Pd2NiIn (Fm-3m)

Pd2NiIn was modelled from Pd2AuIn (Fm-3m) by replacing Au by Ni.

How was it computed?
We optimised the atoms and lattice with plane-wave r2SCAN in our DFT code, keeping the symmetry. For comparison we relaxed it with the machine-learned potential MACE-MPA-0 and BLYP (VASP).

Computing times, on virtual CPUs of a shared Intel Xeon (Granite Rapids) server
Method | k-points | One run
r2SCAN (our DFT code) | 11×11×11 | 49 s on 1 CPU
BLYP (VASP) | 11×11×11 | not given
r2SCAN (our DFT code, second run) | 11×11×11 | 72 s on 1 CPU
MACE-MPA-0 | n/a | under 1 s on 1 CPU
One run is the wall time to compute the 4-atom cell from scratch, at fixed geometry with those k-points, plus any analysis of its bands, orbitals and charges, which differs between methods.

A machine-learned potential finds that this structure, once disturbed, distorts and gains at least 25 meV per atom. The properties listed below are for a state with no moment on Ni. The Fermi velocity is from interpolated bands, which at times puts it 10 to 20% too low. The density of states is a broadened average over interpolated bands, and can be 20% or more from the value at the Fermi level itself.

Where are the atoms?
The crystal is cubic (Fm-3m). Its primitive cell in POSCAR format:
Pd2NiIn
1.0
0 3.1053 3.1053
3.1053 0 3.1053
3.1053 3.1053 0
Pd In Ni
2 1 1
Direct
0.25 0.25 0.25
0.75 0.75 0.75
0 0 0
0.5 0.5 0.5

What does the calculation predict?
Formation energy (eV/atom): r2SCAN gives −0.301, MACE-MPA-0 gives −0.289, BLYP gives −0.230
Volume per atom (Å³): r2SCAN gives 14.97, MACE-MPA-0 gives 15.54, BLYP gives 16.46
Density of states at E_F (states/eV per atom): r2SCAN gives 0.62, BLYP gives 0.75
Highest phonon at Γ (cm⁻¹): r2SCAN gives 191, MACE-MPA-0 gives 175
Mean Fermi velocity (10⁵ m/s): r2SCAN gives 4.4, BLYP gives 3.7

It has no band gap in r2SCAN, and the states at the Fermi level are mainly Ni d and Pd d.

What is known of its stability?
At 0 K, r2SCAN finds no imaginary vibration at the zone centre, though PBEsol in our DFT code finds it unstable against strain.